Relaxed structures: SnGeSi

In SnGeSi, every Sn atom was replaced by C or Pb. Each began in the structure of SnGeSi, and the atoms and the lattice relaxed within its symmetry.

CGeSi (P3m1), unstable to distortion according to a learned potential, relaxed in PBEsol (VASP):
{"group": "P3m1", "cell": {"a": 3.134, "c": 19.785}, "sites": [["C", "1a", 0, 0, 0.8387], ["C", "1a", 0, 0, 0.919], ["C", "1c", "2/3", "1/3", 0.5109], ["C", "1c", "2/3", "1/3", 0.7004], ["Ge", "1a", 0, 0, 0.2168], ["Ge", "1a", 0, 0, 0.5478], ["Ge", "1c", "2/3", "1/3", 0.0793], ["Ge", "1c", "2/3", "1/3", 0.8019], ["Si", "1a", 0, 0, 0.343], ["Si", "1a", 0, 0, 0.6706], ["Si", "1c", "2/3", "1/3", 0.4165], ["Si", "1c", "2/3", "1/3", 0.9553]]}

PbGeSi (P3m1), held on the lattice of SnGeSi, relaxed in PBEsol (VASP):
{"group": "P3m1", "cell": {"a": 4.142, "c": 20.554}, "sites": [["Ge", "1a", 0, 0, 0.1944], ["Ge", "1a", 0, 0, 0.5173], ["Ge", "1c", "2/3", "1/3", 0.16], ["Ge", "1c", "2/3", "1/3", 0.8068], ["Pb", "1a", 0, 0, 0.8581], ["Pb", "1a", 0, 0, 0.9981], ["Pb", "1c", "2/3", "1/3", 0.4644], ["Pb", "1c", "2/3", "1/3", 0.6783], ["Si", "1a", 0, 0, 0.3105], ["Si", "1a", 0, 0, 0.6307], ["Si", "1c", "2/3", "1/3", 0.0445], ["Si", "1c", "2/3", "1/3", 0.3367]]}
